Orthorhombic Tb2Ni3In4Ga5 from first principles

The starting structure is that of Dy2Co3Ga9 (Cmcm), with Dy replaced by Tb, Co replaced by Ni, and the Ga on one of its sites replaced by In.

VASP relaxed the atoms and the lattice in PBE, with PBE PAW potentials (Ni_pv, Ga_d, In_d, Tb_3), a 520 eV cutoff, Gaussian smearing of 0.1 eV and 4×4×3 k-points along the computed cell's own vectors. The spins are collinear and spin–orbit coupling is left out, so no moment has an orbital part. An atom's moment is the part within a sphere round it, so the atoms' moments needn't add up to the cell's.

Computing times, on virtual CPUs of a shared server
Method | k-points | Work | Runs | Total CPU time
PBE (VASP) | 4×4×3 | 1 cell of 28 atoms, relaxed | 4 | 10 h
A total includes any relaxation, mostly from another method's geometry, and further runs for band edges, spin states, other properties or references, whose cells and meshes can differ.

The 4f electrons of Tb are frozen in the core, as in Tb³⁺, so no computed moment includes theirs. By Hund's rules the free ion has 9 μB, from spin and orbit together, and a crystal's field can lower that. The PBE formation energy is against the pure elements, each relaxed by the same method, and has no fitted corrections. In a test on known compounds, such values lay typically 0.05 eV per atom from measured enthalpies, and over 0.18 in one case of ten. It doesn't show whether the crystal is stable against other compounds.

The crystal is orthorhombic (Cmcm). Its 28-atom cell in fractional coordinates:
a, b, c = 7.806, 7.806, 9.751 Å; α, β, γ = 90°, 90°, 60.35°
Ni 0 0 0
Ni 0 0 0.5
Ni 0.3431 0.3431 0
Ni 0.3431 0.3431 0.5
Ni 0.6569 0.6569 0
Ni 0.6569 0.6569 0.5
Ga 0.3374 0.6626 0.9415
Ga 0.6626 0.3374 0.0585
Ga 0.3374 0.6626 0.5585
Ga 0.6626 0.3374 0.4415
Ga 0.8809 0.1191 0.75
Ga 0.1191 0.8809 0.25
Ga 0.3459 0.445 0.25
Ga 0.445 0.3459 0.75
Ga 0.6541 0.555 0.75
Ga 0.555 0.6541 0.25
In 0.0051 0.336 0.9196
In 0.336 0.0051 0.0804
In 0.0051 0.336 0.5804
In 0.336 0.0051 0.4196
In 0.9949 0.664 0.0804
In 0.664 0.9949 0.9196
In 0.9949 0.664 0.4196
In 0.664 0.9949 0.5804
Tb 0.9715 0.3262 0.25
Tb 0.3262 0.9715 0.75
Tb 0.0285 0.6738 0.75
Tb 0.6738 0.0285 0.25

Spin moments in μB, without the 4f electrons of Tb, in the same order of atoms:
PBE: 0.00 0.00 0.00 0.00 0.00 0.00 0.00 0.00 0.00 0.00 0.00 0.00 0.00 0.00 0.00 0.00 0.00 0.00 0.00 0.00 0.00 0.00 0.00 0.00 0.00 0.00 0.00 0.00

Net spin moment of the 28-atom cell, without the 4f electrons of Tb: PBE gives 0.00 μB
Formation energy: PBE gives −0.346 eV/atom
Volume: PBE gives 18.44 Å³ per atom

In PBE the state given has no atom with a moment of 0.1 μB or more, and no gap or one of under 0.1 eV. Its spins started with sizes of 1.5 μB on Ni. The crystal was first relaxed from a start with parallel spins, and two other patterns of signs were then tried at that geometry. Both ended with much the same moments as the first. An order that wasn't tried may lie lower. The relaxation kept the symmetry of the atoms and their starting spins. Any distortions of under 0.02 Å were then averaged out.